Relaxed structures from a DFT study of Y on Hf's site in HfO2 (P21/c)

They can include metastable forms and reference structures, such as a clean host or a free molecule. Learned potentials proposed many of the starting structures, and made any amorphous part.

A periodic cell (Hf23O48Y, charge +1), relaxed in DD-RSH-CAM:
72
Lattice="5.9776 -5.1817 -5.2301 5.9776 5.1817 -5.2301 3.3847 0 10.4407" pbc="T T T"
O 8.435 0.809 -7.03
Hf 10.134 -0.252 -6.719
Hf 7.285 2.363 -6.339
O 8.94 -1.848 -5.879
O 10.843 1.251 -5.34
O 6.112 3.795 -5.227
O 6.259 -1.295 -5.128
O 11.304 -1.254 -5.1
O 8.016 1.749 -4.452
Hf 9.754 2.773 -4.165
Hf 9.836 -2.329 -4.041
Hf 6.878 0.218 -3.726
Hf 12.005 0.231 -3.736
O 7.981 -3.318 -3.378
O 8.655 -0.764 -3.448
O 5.289 1.301 -2.733
O 10.467 1.348 -2.739
O 5.254 -3.847 -2.635
O 5.766 -1.299 -2.531
O 10.897 -1.323 -2.501
O 5.681 3.781 -2.459
O 7.898 -3.958 -2.102
O 7.631 0.938 -1.863
O 12.806 0.948 -1.918
O 2.447 0.872 -1.758
Hf 14.44 -0.24 -1.572
Hf 4.176 -0.197 -1.537
Hf 9.319 -0.168 -1.545
Hf 6.361 -2.735 -1.124
Hf 6.422 2.365 -1.096
O 3.026 -1.731 -0.812
O 8.093 -1.628 -0.817
O 8.098 3.591 -0.806
O 4.853 1.261 -0.099
O 10.02 1.28 -0.146
O 5.345 -1.275 0.079
O 10.43 -1.261 0.084
O 7.251 -3.596 0.579
O 7.216 1.683 0.734
O 12.367 1.646 0.753
Hf 8.871 -2.385 0.987
Hf 8.893 2.809 1.047
Y 0.813 0.034 1.488
Hf 6.037 0.205 1.494
Hf 11.126 0.208 1.49
O 2.735 -0.886 1.836
O 7.688 -0.946 1.814
O 7.686 4.245 1.839
O 12.77 -0.96 1.876
O 9.549 -3.845 2.407
O 9.562 1.333 2.449
O 4.531 1.331 2.488
O 5.004 -1.328 2.74
O 9.995 -1.322 2.655
O 10.021 3.851 2.676
O 6.801 0.912 3.36
Hf 3.481 -0.266 3.663
Hf 8.448 -0.21 3.676
Hf 10.595 -2.731 3.964
Hf 5.631 -2.818 4.126
Hf 5.585 2.376 4.128
O 7.31 -1.696 4.462
O 7.201 3.541 4.465
O 9.245 -3.886 5.039
O 4.032 1.24 5.061
O 9.112 1.208 5.09
O 4.496 -1.278 5.314
O 6.311 1.669 5.996
Hf 8.067 -2.385 6.315
Hf 7.986 2.756 6.296
Hf 5.132 0.183 6.73
O 6.835 -0.904 7.047

A periodic cell (Hf23O48Y, charge -1), relaxed in DD-RSH-CAM:
72
Lattice="5.9776 -5.1817 -5.2301 5.9776 5.1817 -5.2301 3.3847 0 10.4407" pbc="T T T"
O 8.463 0.864 -7.047
Hf 10.2 -0.2 -6.771
Hf 7.317 -2.799 -6.311
Hf 7.296 2.38 -6.317
O 9.03 -1.692 -6.054
O 10.865 1.242 -5.33
O 6.151 3.848 -5.196
O 6.214 -1.253 -5.113
O 11.336 -1.255 -5.11
O 8.075 -3.375 -4.475
O 8.042 1.723 -4.438
Hf 9.757 -2.365 -4.163
Hf 9.777 2.794 -4.143
Hf 6.874 0.211 -3.709
Hf 11.985 0.213 -3.706
O 8.601 -0.849 -3.418
O 5.245 -3.798 -2.673
O 5.306 1.303 -2.748
O 10.421 1.337 -2.729
O 5.799 -1.324 -2.501
O 10.887 -1.323 -2.498
O 5.708 3.779 -2.474
O 2.507 0.87 -1.822
O 7.616 0.883 -1.824
O 12.722 0.869 -1.826
O 7.656 -4.285 -1.728
Hf 4.219 -0.222 -1.537
Hf 9.324 -0.208 -1.534
Hf 14.44 -0.216 -1.544
Hf 6.446 -2.817 -1.09
Hf 6.43 2.371 -1.092
O 3.035 -1.714 -0.795
O 8.153 -1.701 -0.795
O 8.148 3.457 -0.797
O 4.882 1.253 -0.129
O 9.991 1.261 -0.126
O 5.346 -1.258 0.108
O 10.456 -1.253 0.108
O 7.166 -3.436 0.826
O 7.18 1.714 0.796
O 12.291 1.726 0.788
Hf 8.896 -2.377 1.077
Hf 8.891 2.803 1.071
Y 0.901 0.178 1.511
Hf 6.007 0.206 1.528
Hf 11.125 0.216 1.514
O 7.733 -0.863 1.805
O 12.836 -0.857 1.773
O 7.722 4.31 1.804
O 2.721 -0.914 1.862
O 9.568 -3.855 2.463
O 4.457 1.341 2.485
O 9.552 1.339 2.482
O 4.992 -1.337 2.739
O 10.025 -1.332 2.714
O 10.034 3.849 2.694
O 6.757 0.882 3.401
Hf 3.353 -0.22 3.7
Hf 8.462 -0.216 3.69
Hf 5.591 -2.801 4.134
Hf 5.567 2.378 4.125
O 7.288 -1.704 4.427
O 7.245 3.478 4.411
O 9.083 -3.884 5.033
O 9.123 1.238 5.093
O 4.024 1.263 5.108
O 4.478 -1.258 5.332
O 6.32 1.709 6.008
Hf 8.047 -2.39 6.305
Hf 8.02 2.795 6.29
Hf 5.146 0.208 6.741
O 6.86 -0.886 7.033

A periodic cell (Hf23O48Y, net moment 1 μB), relaxed in DD-RSH-CAM:
72
Lattice="5.9776 -5.1817 -5.2301 5.9776 5.1817 -5.2301 3.3847 0 10.4407" pbc="T T T"
O 8.447 0.853 -7.051
Hf 10.171 -0.198 -6.766
Hf 7.289 2.373 -6.317
O 9.031 -1.705 -6.02
O 10.863 1.248 -5.332
O 6.135 3.818 -5.188
O 6.247 -1.294 -5.117
O 11.376 -1.231 -5.114
O 8.125 -3.41 -4.443
O 8.045 1.706 -4.434
Hf 9.77 2.796 -4.151
Hf 9.91 -2.299 -4.143
Hf 6.872 0.193 -3.714
Hf 12.016 0.255 -3.704
O 8.578 -0.951 -3.416
O 5.229 -3.807 -2.677
O 5.31 1.285 -2.743
O 10.423 1.335 -2.734
O 5.788 -1.329 -2.51
O 10.917 -1.302 -2.51
O 5.686 3.76 -2.466
O 7.65 -4.267 -1.764
O 7.63 0.871 -1.846
O 12.741 0.893 -1.827
O 2.482 0.872 -1.742
Hf 4.212 -0.225 -1.526
Hf 9.333 -0.211 -1.534
Hf 14.442 -0.223 -1.535
Hf 6.434 -2.811 -1.101
Hf 6.448 2.349 -1.105
O 3.033 -1.734 -0.803
O 8.145 -1.689 -0.799
O 8.15 3.459 -0.821
O 4.861 1.273 -0.118
O 9.988 1.264 -0.132
O 5.34 -1.248 0.099
O 10.457 -1.247 0.091
O 7.174 -3.422 0.807
O 7.172 1.718 0.786
O 12.292 1.73 0.783
Hf 8.893 -2.364 1.051
Hf 8.887 2.806 1.068
Y 0.824 0.096 1.548
Hf 6.004 0.2 1.527
Hf 11.121 0.227 1.5
O 2.724 -0.869 1.82
O 7.727 -0.86 1.805
O 12.827 -0.864 1.778
O 7.732 4.321 1.807
O 9.57 -3.834 2.458
O 9.547 1.345 2.478
O 4.47 1.368 2.486
O 4.977 -1.329 2.738
O 10.022 -1.32 2.693
O 10.031 3.855 2.703
O 6.755 0.882 3.404
Hf 3.348 -0.203 3.688
Hf 8.45 -0.207 3.684
Hf 5.584 -2.791 4.132
Hf 10.66 -2.756 4.051
Hf 5.567 2.376 4.137
O 7.293 -1.699 4.433
O 7.24 3.477 4.42
O 9.135 -3.886 5.043
O 9.118 1.211 5.103
O 4.016 1.262 5.103
O 4.472 -1.251 5.335
O 6.298 1.703 6.027
Hf 8.037 -2.389 6.307
Hf 8 2.77 6.298
Hf 5.127 0.192 6.749
O 6.851 -0.875 7.045
